Relaxed structures: Ta4AlC3

The amount of Mg in Ta4AlC3 was varied, by putting it in place of one Ta atom (6-fold site) in cells of 48 and 16 atoms. In each cell the atoms and the lattice relaxed.

Mg substituting for Ta (6-fold site) in Ta4AlC3 (P63/mmc), 4.17% Mg, relaxed in r2SCAN:
{"group": "P31m", "cell": {"a": 5.401, "c": 24.198}, "sites": [["Al", "1a", 0, 0, 0.7496], ["Al", "2b", "1/3", "2/3", 0.7503], ["Al", "3c", 0, 0.3334, 0.25], ["C", "1a", 0, 0, 0.1082], ["C", "1a", 0, 0, 0.3922], ["C", "2b", "1/3", "2/3", 0.1074], ["C", "2b", "1/3", "2/3", 0.3922], ["C", "3c", 0, 0.3333, 0.6079], ["C", "3c", 0, 0.3356, 0.8918], ["C", "3c", 0, 0.6626, 0.0011], ["C", "3c", 0, 0.6666, 0.5], ["Mg", "1a", 0, 0, 0.9472], ["Ta", "1a", 0, 0, 0.5553], ["Ta", "2b", "1/3", "2/3", 0.5554], ["Ta", "2b", "1/3", "2/3", 0.9446], ["Ta", "3c", 0, 0.3301, 0.0542], ["Ta", "3c", 0, 0.3335, 0.4448], ["Ta", "3c", 0, 0.6663, 0.1582], ["Ta", "3c", 0, 0.6664, 0.6576], ["Ta", "3c", 0, 0.6666, 0.3425], ["Ta", "3c", 0, 0.6726, 0.8411]]}

Mg substituting for Ta (6-fold site) in Ta4AlC3 (P63/mmc), 4.17% Mg, relaxed in PBEsol:
{"group": "P31m", "cell": {"a": 5.377, "c": 24.101}, "sites": [["Al", "1a", 0, 0, 0.7496], ["Al", "2b", "1/3", "2/3", 0.7503], ["Al", "3c", 0, 0.3334, 0.25], ["C", "1a", 0, 0, 0.1083], ["C", "1a", 0, 0, 0.3921], ["C", "2b", "1/3", "2/3", 0.1075], ["C", "2b", "1/3", "2/3", 0.3921], ["C", "3c", 0, 0.3333, 0.608], ["C", "3c", 0, 0.3352, 0.8917], ["C", "3c", 0, 0.6629, 0.001], ["C", "3c", 0, 0.6666, 0.5], ["Mg", "1a", 0, 0, 0.9472], ["Ta", "1a", 0, 0, 0.5552], ["Ta", "2b", "1/3", "2/3", 0.5553], ["Ta", "2b", "1/3", "2/3", 0.9448], ["Ta", "3c", 0, 0.3303, 0.0542], ["Ta", "3c", 0, 0.3335, 0.4449], ["Ta", "3c", 0, 0.6662, 0.158], ["Ta", "3c", 0, 0.6664, 0.6574], ["Ta", "3c", 0, 0.6666, 0.3427], ["Ta", "3c", 0, 0.672, 0.8413]]}

Mg substituting for Ta (6-fold site) in Ta4AlC3 (P63/mmc), 4.17% Mg, relaxed in r2SCAN+SOC:
{"group": "P31m", "cell": {"a": 5.399, "c": 24.188}, "sites": [["Al", "1a", 0, 0, 0.7496], ["Al", "2b", "1/3", "2/3", 0.7503], ["Al", "3c", 0, 0.3334, 0.25], ["C", "1a", 0, 0, 0.1082], ["C", "1a", 0, 0, 0.3922], ["C", "2b", "1/3", "2/3", 0.1074], ["C", "2b", "1/3", "2/3", 0.3922], ["C", "3c", 0, 0.3333, 0.6079], ["C", "3c", 0, 0.3355, 0.8918], ["C", "3c", 0, 0.6626, 0.0011], ["C", "3c", 0, 0.6666, 0.5], ["Mg", "1a", 0, 0, 0.9472], ["Ta", "1a", 0, 0, 0.5553], ["Ta", "2b", "1/3", "2/3", 0.5555], ["Ta", "2b", "1/3", "2/3", 0.9445], ["Ta", "3c", 0, 0.3302, 0.0542], ["Ta", "3c", 0, 0.3335, 0.4447], ["Ta", "3c", 0, 0.6663, 0.1582], ["Ta", "3c", 0, 0.6665, 0.6576], ["Ta", "3c", 0, 0.6666, 0.3425], ["Ta", "3c", 0, 0.6726, 0.8411]]}

Mg substituting for Ta (6-fold site) in Ta4AlC3 (P63/mmc), 4.17% Mg, relaxed in HSE06:
{"group": "P31m", "cell": {"a": 5.389, "c": 24.147}, "sites": [["Al", "1a", 0, 0, 0.7495], ["Al", "2b", "1/3", "2/3", 0.7502], ["Al", "3c", 0, 0.3334, 0.25], ["C", "1a", 0, 0, 0.108], ["C", "1a", 0, 0, 0.3924], ["C", "2b", "1/3", "2/3", 0.1073], ["C", "2b", "1/3", "2/3", 0.3924], ["C", "3c", 0, 0.3334, 0.6077], ["C", "3c", 0, 0.3355, 0.8919], ["C", "3c", 0, 0.6625, 0.0011], ["C", "3c", 0, 0.6666, 0.5001], ["Mg", "1a", 0, 0, 0.9473], ["Ta", "1a", 0, 0, 0.5553], ["Ta", "2b", "1/3", "2/3", 0.5555], ["Ta", "2b", "1/3", "2/3", 0.9445], ["Ta", "3c", 0, 0.3301, 0.0542], ["Ta", "3c", 0, 0.3335, 0.4448], ["Ta", "3c", 0, 0.6664, 0.158], ["Ta", "3c", 0, 0.6665, 0.6573], ["Ta", "3c", 0, 0.6666, 0.3429], ["Ta", "3c", 0, 0.6729, 0.8413]]}

Mg substituting for Ta (6-fold site) in Ta4AlC3 (P63/mmc), 12.5% Mg, relaxed in r2SCAN:
16
Lattice="3.1317 0 0 -1.5659 2.7121 0 0 0 24.2468" pbc="T T T"
Mg 0 1.808 1.259
C 1.566 0.904 2.788
Ta 0 0 3.835
Al 0 1.808 6.087
Ta 0 0 8.339
C 1.566 0.904 9.531
Ta 0 1.808 10.8
C 0 0 12.139
Ta 1.566 0.904 13.47
C 0 1.808 14.74
Ta 0 0 15.936
Al 1.566 0.904 18.168
Ta 0 0 20.37
C 0 1.808 21.578
Ta 1.566 0.904 22.948
C 0 0 24.111

Mg substituting for Ta (6-fold site) in Ta4AlC3 (P63/mmc), 12.5% Mg, relaxed in PBEsol:
16
Lattice="3.1179 0 0 -1.559 2.7002 0 0 0 24.1445" pbc="T T T"
Mg 0 1.8 1.254
C 1.559 0.9 2.771
Ta 0 0 3.821
Al 0 1.8 6.061
Ta 0 0 8.308
C 1.559 0.9 9.49
Ta 0 1.8 10.758
C 0 0 12.088
Ta 1.559 0.9 13.411
C 0 1.8 14.68
Ta 0 0 15.864
Al 1.559 0.9 18.092
Ta 0 0 20.29
C 0 1.8 21.487
Ta 1.559 0.9 22.843
C 0 0 24.011

Mg substituting for Ta (6-fold site) in Ta4AlC3 (P63/mmc), 12.5% Mg, relaxed in r2SCAN+SOC:
16
Lattice="3.1301 0 0 -1.565 2.7107 0 0 0 24.2408" pbc="T T T"
Mg 0 1.807 1.258
C 1.565 0.904 2.788
Ta 0 0 3.836
Al 0 1.807 6.086
Ta 0 0 8.337
C 1.565 0.904 9.529
Ta 0 1.807 10.796
C 0 0 12.135
Ta 1.565 0.904 13.467
C 0 1.807 14.735
Ta 0 0 15.932
Al 1.565 0.904 18.164
Ta 0 0 20.365
C 0 1.807 21.573
Ta 1.565 0.904 22.941
C 0 0 24.104

Mg substituting for Ta (6-fold site) in Ta4AlC3 (P63/mmc), 12.5% Mg, relaxed in HSE06:
16
Lattice="3.1261 0 0 -1.563 2.7073 0 0 0 24.2105" pbc="T T T"
Mg 0 1.805 1.248
C 1.563 0.902 2.787
Ta 0 0 3.822
Al 0 1.805 6.08
Ta 0 0 8.341
C 1.563 0.902 9.526
Ta 0 1.805 10.787
C 0 0 12.125
Ta 1.563 0.902 13.452
C 0 1.805 14.714
Ta 0 0 15.906
Al 1.563 0.902 18.138
Ta 0 0 20.341
C 0 1.805 21.545
Ta 1.563 0.902 22.909
C 0 0 24.069
